Relaxed structures: InAlSb2

Biaxial strain was applied to InAlSb2 in the (001) plane. Positive strain is tensile. The atoms and the rest of the lattice relaxed, so that the only stress is the imposed one.

InAlSb2 (I-42d), +1% biaxial strain in the (001) plane, relaxed in PBEsol (VASP):
{"group": "I-42d", "cell": {"a": 6.403, "c": 12.525}, "sites": [["Al", "4a", 0, 0, 0], ["In", "4b", 0, 0, 0.5], ["Sb", "8d", 0.2302, 0.75, 0.125]]}

InAlSb2 (I-42d), +2% biaxial strain in the (001) plane, relaxed in PBEsol (VASP):
{"group": "I-42d", "cell": {"a": 6.466, "c": 12.389}, "sites": [["Al", "4a", 0, 0, 0], ["In", "4b", 0, 0, 0.5], ["Sb", "8d", 0.2304, 0.75, 0.125]]}

InAlSb2 (I-42d), +3% biaxial strain in the (001) plane, relaxed in PBEsol (VASP):
{"group": "I-42d", "cell": {"a": 6.529, "c": 12.25}, "sites": [["Al", "4a", 0, 0, 0], ["In", "4b", 0, 0, 0.5], ["Sb", "8d", 0.2305, 0.75, 0.125]]}

InAlSb2 (I-42d), +3% biaxial strain in the (001) plane, other dimensions held, relaxed in PBEsol (VASP):
{"group": "I-42d", "cell": {"a": 6.529, "c": 12.659}, "sites": [["Al", "4a", 0, 0, 0], ["In", "4b", 0, 0, 0.5], ["Sb", "8d", 0.2305, 0.75, 0.125]]}
